Relaxed structures: GaSc3O6

One point defect at a time was put into GaSc3O6: Sc vacancy (site 1 of 2); Ga vacancy. The perfect cell has 40 atoms. Its lattice was held, and the atoms relaxed.

A neutral Sc vacancy (site 1 of 2) in GaSc3O6 (R-3), 40-atom cell, spin-polarized, relaxed in r2SCAN:
{"group": "R-3", "cell": {"a": 10.508, "c": 14.599}, "sites": [["Ga", "3a", 0, 0, 0], ["Ga", "9e", 0, 0.5, 0], ["O", "18f", 0.0077, 0.6926, 0.7394], ["O", "18f", 0.0102, 0.1892, 0.7348], ["O", "18f", 0.0208, 0.1729, 0.4043], ["O", "18f", 0.0252, 0.8511, 0.9287], ["Sc", "6c", 0, 0, 0.3172], ["Sc", "9d", 0, 0.5, 0.5], ["Sc", "18f", 0.0022, 0.5032, 0.7046]]}

A neutral Sc vacancy (site 1 of 2) in GaSc3O6 (R-3), 40-atom cell, spin-polarized, relaxed in PBE:
{"group": "R-3", "cell": {"a": 10.593, "c": 14.765}, "sites": [["Ga", "3a", 0, 0, 0], ["Ga", "9e", 0, 0.5, 0], ["O", "18f", 0.008, 0.6897, 0.7415], ["O", "18f", 0.0127, 0.1897, 0.7349], ["O", "18f", 0.0194, 0.1729, 0.4023], ["O", "18f", 0.0251, 0.8501, 0.9287], ["Sc", "6c", 0, 0, 0.3193], ["Sc", "9d", 0, 0.5, 0.5], ["Sc", "18f", 0.0025, 0.5028, 0.7034]]}

A neutral Ga vacancy in GaSc3O6 (R-3), 40-atom cell, spin-polarized, relaxed in r2SCAN:
{"group": "R-3", "cell": {"a": 10.508, "c": 14.599}, "sites": [["Ga", "9e", 0, 0.5, 0], ["O", "18f", 0.0047, 0.189, 0.7396], ["O", "18f", 0.0051, 0.6909, 0.7393], ["O", "18f", 0.0152, 0.1587, 0.4046], ["O", "18f", 0.0274, 0.8394, 0.9274], ["Sc", "3b", 0, 0, 0.5], ["Sc", "6c", 0, 0, 0.2985], ["Sc", "9d", 0, 0.5, 0.5], ["Sc", "18f", 0.0025, 0.5038, 0.7022]]}

A neutral Ga vacancy in GaSc3O6 (R-3), 40-atom cell, spin-polarized, relaxed in PBE:
{"group": "R-3", "cell": {"a": 10.593, "c": 14.765}, "sites": [["Ga", "9e", 0, 0.5, 0], ["O", "18f", 0.0044, 0.1872, 0.7402], ["O", "18f", 0.0063, 0.6904, 0.739], ["O", "18f", 0.0134, 0.1576, 0.4048], ["O", "18f", 0.0273, 0.8364, 0.9269], ["Sc", "3b", 0, 0, 0.5], ["Sc", "6c", 0, 0, 0.2996], ["Sc", "9d", 0, 0.5, 0.5], ["Sc", "18f", 0.004, 0.5039, 0.701]]}
